Relaxed structures: HfNbCN

One point defect at a time was put into HfNbCN: C vacancy; Nb-on-Hf antisite; O interstitial. The perfect cell has 28 atoms. Its lattice was held, and the atoms relaxed.

A neutral C vacancy in HfNbCN (R3m), 28-atom cell, relaxed in r2SCAN (VASP):
{"group": "R3", "cell": {"a": 8.42, "c": 15.699}, "sites": [["C", "9b", 0.0517, 0.8108, 0.6664], ["C", "9b", 0.1419, 0.4268, 0.9993], ["Hf", "3a", 0, 0, 0.7478], ["Hf", "9b", 0.0467, 0.8088, 0.4141], ["Hf", "9b", 0.1351, 0.4207, 0.7526], ["N", "3a", 0, 0, 0.4994], ["N", "9b", 0.0472, 0.8098, 0.166], ["N", "9b", 0.1425, 0.4283, 0.4993], ["Nb", "3a", 0, 0, 0.2532], ["Nb", "9b", 0.0494, 0.803, 0.9156], ["Nb", "9b", 0.1462, 0.4288, 0.2537]]}

A neutral C vacancy in HfNbCN (R3m), 28-atom cell, relaxed in PBEsol (VASP):
{"group": "R3", "cell": {"a": 8.371, "c": 15.574}, "sites": [["C", "9b", 0.0514, 0.8106, 0.6658], ["C", "9b", 0.1421, 0.4267, 0.9987], ["Hf", "3a", 0, 0, 0.7485], ["Hf", "9b", 0.0469, 0.8089, 0.4145], ["Hf", "9b", 0.1352, 0.4212, 0.753], ["N", "3a", 0, 0, 0.5002], ["N", "9b", 0.0477, 0.8098, 0.1667], ["N", "9b", 0.143, 0.4288, 0.5004], ["Nb", "3a", 0, 0, 0.2524], ["Nb", "9b", 0.0495, 0.8012, 0.9147], ["Nb", "9b", 0.145, 0.429, 0.253]]}

A neutral Nb-on-Hf antisite in HfNbCN (R3m), 28-atom cell, relaxed in r2SCAN (VASP):
{"group": "R3", "cell": {"a": 8.42, "c": 15.699}, "sites": [["C", "3a", 0, 0, 0.8568], ["C", "9b", 0.0482, 0.8075, 0.523], ["C", "9b", 0.1428, 0.4288, 0.8565], ["Hf", "9b", 0.0494, 0.8095, 0.2728], ["Hf", "9b", 0.1417, 0.4274, 0.6055], ["N", "3a", 0, 0, 0.3561], ["N", "9b", 0.0487, 0.8104, 0.0236], ["N", "9b", 0.1432, 0.4317, 0.3569], ["Nb", "3a", 0, 0, 0.1105], ["Nb", "3a", 0, 0, 0.5957], ["Nb", "9b", 0.0467, 0.8092, 0.7774], ["Nb", "9b", 0.1465, 0.4318, 0.1114]]}

A neutral Nb-on-Hf antisite in HfNbCN (R3m), 28-atom cell, relaxed in PBEsol (VASP):
{"group": "R3", "cell": {"a": 8.371, "c": 15.574}, "sites": [["C", "3a", 0, 0, 0.8564], ["C", "9b", 0.0478, 0.8087, 0.5226], ["C", "9b", 0.1428, 0.4287, 0.8561], ["Hf", "9b", 0.0491, 0.8095, 0.273], ["Hf", "9b", 0.142, 0.4274, 0.6058], ["N", "3a", 0, 0, 0.3569], ["N", "9b", 0.0487, 0.8104, 0.0242], ["N", "9b", 0.144, 0.4325, 0.3573], ["Nb", "3a", 0, 0, 0.1098], ["Nb", "3a", 0, 0, 0.5974], ["Nb", "9b", 0.0466, 0.8091, 0.7768], ["Nb", "9b", 0.1454, 0.4306, 0.1106]]}

A neutral O interstitial in HfNbCN (R3m), 28-atom cell, relaxed in r2SCAN (VASP):
{"group": "R3", "cell": {"a": 8.42, "c": 15.699}, "sites": [["C", "3a", 0, 0, 0.9816], ["C", "9b", 0.0488, 0.8119, 0.6669], ["C", "9b", 0.1455, 0.4302, 0.9986], ["Hf", "3a", 0, 0, 0.7496], ["Hf", "9b", 0.0493, 0.8109, 0.4141], ["Hf", "9b", 0.1379, 0.4243, 0.7479], ["N", "3a", 0, 0, 0.5014], ["N", "9b", 0.0539, 0.778, 0.1727], ["N", "9b", 0.1368, 0.4274, 0.4976], ["Nb", "3a", 0, 0, 0.2546], ["Nb", "9b", 0.0451, 0.8045, 0.9197], ["Nb", "9b", 0.1408, 0.4296, 0.2529], ["O", "3a", 0, 0, 0.1256]]}

A neutral O interstitial in HfNbCN (R3m), 28-atom cell, relaxed in PBEsol (VASP):
{"group": "R3", "cell": {"a": 8.371, "c": 15.574}, "sites": [["C", "3a", 0, 0, 0.9829], ["C", "9b", 0.0483, 0.8115, 0.6663], ["C", "9b", 0.1453, 0.4306, 0.998], ["Hf", "3a", 0, 0, 0.75], ["Hf", "9b", 0.049, 0.8109, 0.4145], ["Hf", "9b", 0.137, 0.423, 0.748], ["N", "3a", 0, 0, 0.5018], ["N", "9b", 0.0538, 0.7805, 0.1729], ["N", "9b", 0.1383, 0.4276, 0.4987], ["Nb", "3a", 0, 0, 0.2539], ["Nb", "9b", 0.0454, 0.8054, 0.9192], ["Nb", "9b", 0.1416, 0.4305, 0.2525], ["O", "3a", 0, 0, 0.125]]}
